Trigonal KIrS2 from first principles

The starting structure is a calculated one from the Alexandria database (agm005113829).

How was it computed?
Our DFT code relaxed the cell in r2SCAN, with our DFT code's soft PAW datasets, plane waves to 500 eV, Gaussian smearing of 0.02 eV. That geometry also served for the hybrid HSE06 (Quantum ESPRESSO). A copy was also relaxed with PBEsol (our DFT code).

Computing times, on virtual CPUs of a shared AMD EPYC server
Method | k-points | One run
r2SCAN (our DFT code) | 9×9×9 | 55 s on 1 CPU
r2SCAN (VASP) | 9×9×9 | not given
PBEsol (our DFT code) | 9×9×9 | 29 s on 1 CPU
r2SCAN-L (VASP) | 9×9×9 | not given
r2SCAN+SOC (our DFT code) | 9×9×9 | 97 s on 1 CPU
HSE06 (Quantum ESPRESSO) | 5×5×5 | not given
HISS+SOC (our DFT code) | 5×5×5 | 3 min on 2 CPUs
One run is the wall time to compute the 4-atom cell from scratch, at fixed geometry with those k-points, plus any analysis of its bands, orbitals and charges, which differs between methods.

The HSE06 k-mesh misses a band edge, which was reached by a step of 0.15 eV along the r2SCAN bands. Spin-orbit coupling is left out of the properties listed below, though the crystal holds Ir. The formation energy's elemental references include the S8 molecule.

What does the calculation predict?
Property | Method and value
Band gap (eV) | r2SCAN gives 1.49, HSE06 gives 2.31, PBEsol gives 1.13
Formation energy (eV/atom) | r2SCAN gives −0.887, PBEsol gives −0.774
Volume per atom (Å³) | r2SCAN gives 20.17, PBEsol gives 19.71
Bulk modulus (GPa) | PBEsol gives 77
Harmonic-mean electron mass (m_e) | r2SCAN gives 0.437, PBEsol gives 0.417

In r2SCAN the gap is indirect; the valence edge is mainly Ir d and S p. The hybrid HISS+SOC in our DFT code disagrees on the band gap, giving 2.92 eV.

What is known of its stability?
At 0 K, PBEsol finds no imaginary vibration at the zone centre.

Where are the atoms?
The crystal is trigonal (R3m). Its primitive cell in JSON:
{"lattice_angstrom": [[1.8462, 3.1978, 0.0], [-1.8462, 3.1978, 0.0], [0.0, -2.1318, 6.8324]], "species": ["S", "S", "K", "Ir"], "fractional": [[0.442, 0.442, 0.326], [0.219, 0.219, 0.6569], [0.9998, 0.9998, 0.9994], [0.8299, 0.8299, 0.4896]]}